Relaxed structures: TiV3C2Ge2

In TiV3C2Ge2, one Ge atom in 8 (6-fold site) was replaced by Al or As. All runs used one cell of 32 atoms, in which the atoms and the lattice relaxed.

TiV3C2Ge2 (P3m1), relaxed in HSE06:
{"group": "P3m1", "cell": {"a": 3.006, "c": 12.124}, "sites": [["C", "1c", "2/3", "1/3", 0.0969], ["C", "1c", "2/3", "1/3", 0.5853], ["Ge", "1a", 0, 0, 0.3414], ["Ge", "1b", "1/3", "2/3", 0.8307], ["Ti", "1a", 0, 0, 0.0018], ["V", "1a", 0, 0, 0.6711], ["V", "1b", "1/3", "2/3", 0.1836], ["V", "1b", "1/3", "2/3", 0.4986]]}

TiV3C2Ge2 (P3m1), relaxed in HISS:
{"group": "P3m1", "cell": {"a": 3.001, "c": 11.988}, "sites": [["C", "1c", "2/3", "1/3", 0.4148], ["C", "1c", "2/3", "1/3", 0.9028], ["Ge", "1a", 0, 0, 0.6583], ["Ge", "1b", "1/3", "2/3", 0.1698], ["Ti", "1a", 0, 0, 0.9981], ["V", "1a", 0, 0, 0.329], ["V", "1b", "1/3", "2/3", 0.502], ["V", "1b", "1/3", "2/3", 0.8158]]}

Al substituting for Ge (6-fold site) in TiV3C2Ge2 (P3m1), 1 in 8, relaxed in r2SCAN:
{"group": "P3m1", "cell": {"a": 5.992, "c": 12.445}, "sites": [["Al", "1b", "1/3", "2/3", 0.3414], ["C", "1c", "2/3", "1/3", 0.0934], ["C", "1c", "2/3", "1/3", 0.5882], ["C", "3d", 0.1665, 0.3329, 0.5873], ["C", "3d", 0.1666, 0.3331, 0.0946], ["Ge", "1a", 0, 0, 0.8312], ["Ge", "3d", 0.0004, 0.5002, 0.8311], ["Ge", "3d", 0.3348, 0.1674, 0.3415], ["Ti", "1b", "1/3", "2/3", 0.9993], ["Ti", "3d", 0.3329, 0.1664, 0.9986], ["V", "1a", 0, 0, 0.1824], ["V", "1a", 0, 0, 0.5006], ["V", "1b", "1/3", "2/3", 0.6729], ["V", "3d", 0.3333, 0.1667, 0.6733], ["V", "3d", 0.5014, 0.0028, 0.5023], ["V", "3d", 0.5015, 0.0029, 0.1808]]}

Al substituting for Ge (6-fold site) in TiV3C2Ge2 (P3m1), 1 in 8, relaxed in PBEsol:
{"group": "P3m1", "cell": {"a": 5.937, "c": 12.445}, "sites": [["Al", "1b", "1/3", "2/3", 0.3413], ["C", "1c", "2/3", "1/3", 0.0931], ["C", "1c", "2/3", "1/3", 0.5885], ["C", "3d", 0.1665, 0.3331, 0.5872], ["C", "3d", 0.1666, 0.3331, 0.0946], ["Ge", "1a", 0, 0, 0.8314], ["Ge", "3d", 0.0005, 0.5002, 0.8314], ["Ge", "3d", 0.3352, 0.1676, 0.3414], ["Ti", "1b", "1/3", "2/3", 0.9995], ["Ti", "3d", 0.3328, 0.1664, 0.9988], ["V", "1a", 0, 0, 0.1821], ["V", "1a", 0, 0, 0.5008], ["V", "1b", "1/3", "2/3", 0.6726], ["V", "3d", 0.3332, 0.1666, 0.6732], ["V", "3d", 0.5017, 0.0033, 0.5025], ["V", "3d", 0.5017, 0.0034, 0.1804]]}

Al substituting for Ge (6-fold site) in TiV3C2Ge2 (P3m1), 1 in 8, relaxed in HSE06:
{"group": "P3m1", "cell": {"a": 5.979, "c": 12.267}, "sites": [["Al", "1b", "1/3", "2/3", 0.3414], ["C", "1c", "2/3", "1/3", 0.0942], ["C", "1c", "2/3", "1/3", 0.5877], ["C", "3d", 0.1665, 0.3329, 0.5869], ["C", "3d", 0.1666, 0.3332, 0.0953], ["Ge", "1a", 0, 0, 0.8309], ["Ge", "3d", 0.0002, 0.5001, 0.8307], ["Ge", "3d", 0.335, 0.1675, 0.3414], ["Ti", "1b", "1/3", "2/3", 0.0006], ["Ti", "3d", 0.3326, 0.1663, 0], ["V", "1a", 0, 0, 0.1822], ["V", "1a", 0, 0, 0.5], ["V", "1b", "1/3", "2/3", 0.6725], ["V", "3d", 0.3332, 0.1666, 0.6725], ["V", "3d", 0.5013, 0.0026, 0.1804], ["V", "3d", 0.5015, 0.003, 0.5022]]}

Al substituting for Ge (6-fold site) in TiV3C2Ge2 (P3m1), 1 in 8, relaxed in HISS:
{"group": "P3m1", "cell": {"a": 5.966, "c": 12.139}, "sites": [["Al", "1b", "1/3", "2/3", 0.3418], ["C", "1c", "2/3", "1/3", 0.0946], ["C", "1c", "2/3", "1/3", 0.5874], ["C", "3d", 0.1664, 0.3328, 0.5868], ["C", "3d", 0.1665, 0.333, 0.0955], ["Ge", "1a", 0, 0, 0.8302], ["Ge", "3d", 0.0002, 0.5001, 0.8301], ["Ge", "3d", 0.335, 0.1675, 0.3419], ["Ti", "1b", "1/3", "2/3", 0.0004], ["Ti", "3d", 0.3325, 0.1663, 0.9998], ["V", "1a", 0, 0, 0.1828], ["V", "1a", 0, 0, 0.4994], ["V", "1b", "1/3", "2/3", 0.6728], ["V", "3d", 0.3332, 0.1666, 0.6726], ["V", "3d", 0.5014, 0.0028, 0.1809], ["V", "3d", 0.5015, 0.003, 0.5019]]}

As substituting for Ge (6-fold site) in TiV3C2Ge2 (P3m1), 1 in 8, relaxed in r2SCAN:
{"group": "P3m1", "cell": {"a": 6.079, "c": 12.103}, "sites": [["As", "1b", "1/3", "2/3", 0.3415], ["C", "1c", "2/3", "1/3", 0.0987], ["C", "1c", "2/3", "1/3", 0.5837], ["C", "3d", 0.1664, 0.3328, 0.5843], ["C", "3d", 0.1665, 0.3331, 0.0978], ["Ge", "1a", 0, 0, 0.8312], ["Ge", "3d", 0.0002, 0.5001, 0.8312], ["Ge", "3d", 0.3328, 0.1664, 0.3412], ["Ti", "1b", "1/3", "2/3", 0.0019], ["Ti", "3d", 0.3337, 0.1668, 0.0023], ["V", "1a", 0, 0, 0.1853], ["V", "1a", 0, 0, 0.497], ["V", "1b", "1/3", "2/3", 0.6707], ["V", "3d", 0.0026, 0.5013, 0.496], ["V", "3d", 0.0027, 0.5014, 0.1862], ["V", "3d", 0.3337, 0.1669, 0.6702]]}

As substituting for Ge (6-fold site) in TiV3C2Ge2 (P3m1), 1 in 8, relaxed in PBEsol:
{"group": "P3m1", "cell": {"a": 6.006, "c": 12.151}, "sites": [["As", "1b", "1/3", "2/3", 0.3416], ["C", "1c", "2/3", "1/3", 0.0984], ["C", "1c", "2/3", "1/3", 0.5837], ["C", "3d", 0.1665, 0.333, 0.5847], ["C", "3d", 0.1666, 0.3331, 0.0972], ["Ge", "1a", 0, 0, 0.8313], ["Ge", "3d", 0.3324, 0.1662, 0.3412], ["Ge", "3d", 0.5, 0, 0.8314], ["Ti", "1b", "1/3", "2/3", 0.0014], ["Ti", "3d", 0.3337, 0.1669, 0.0019], ["V", "1a", 0, 0, 0.1844], ["V", "1a", 0, 0, 0.498], ["V", "1b", "1/3", "2/3", 0.6709], ["V", "3d", 0.0029, 0.5014, 0.4971], ["V", "3d", 0.0031, 0.5016, 0.1854], ["V", "3d", 0.3337, 0.1668, 0.6705]]}

As substituting for Ge (6-fold site) in TiV3C2Ge2 (P3m1), 1 in 8, relaxed in HSE06:
{"group": "P3m1", "cell": {"a": 6.04, "c": 12.006}, "sites": [["As", "1b", "1/3", "2/3", 0.3415], ["C", "1c", "2/3", "1/3", 0.0992], ["C", "1c", "2/3", "1/3", 0.5834], ["C", "3d", 0.1663, 0.3327, 0.5838], ["C", "3d", 0.1666, 0.3331, 0.0985], ["Ge", "1a", 0, 0, 0.831], ["Ge", "3d", 0.0004, 0.5002, 0.8308], ["Ge", "3d", 0.333, 0.1665, 0.3411], ["Ti", "1b", "1/3", "2/3", 0.0033], ["Ti", "3d", 0.3337, 0.1668, 0.0035], ["V", "1a", 0, 0, 0.1855], ["V", "1a", 0, 0, 0.4966], ["V", "1b", "1/3", "2/3", 0.6698], ["V", "3d", 0.0029, 0.5014, 0.1864], ["V", "3d", 0.0031, 0.5016, 0.4953], ["V", "3d", 0.3336, 0.1668, 0.6696]]}

As substituting for Ge (6-fold site) in TiV3C2Ge2 (P3m1), 1 in 8, relaxed in HISS:
{"group": "P3m1", "cell": {"a": 6.027, "c": 11.886}, "sites": [["As", "1b", "1/3", "2/3", 0.3416], ["C", "1c", "2/3", "1/3", 0.0993], ["C", "1c", "2/3", "1/3", 0.5834], ["C", "3d", 0.1662, 0.3325, 0.5838], ["C", "3d", 0.1666, 0.3331, 0.0987], ["Ge", "1a", 0, 0, 0.8307], ["Ge", "3d", 0.0004, 0.5002, 0.8304], ["Ge", "3d", 0.333, 0.1665, 0.3414], ["Ti", "1b", "1/3", "2/3", 0.0033], ["Ti", "3d", 0.3337, 0.1669, 0.0035], ["V", "1a", 0, 0, 0.1861], ["V", "1a", 0, 0, 0.4961], ["V", "1b", "1/3", "2/3", 0.6697], ["V", "3d", 0.0027, 0.5014, 0.187], ["V", "3d", 0.0029, 0.5015, 0.4948], ["V", "3d", 0.3338, 0.1669, 0.6694]]}
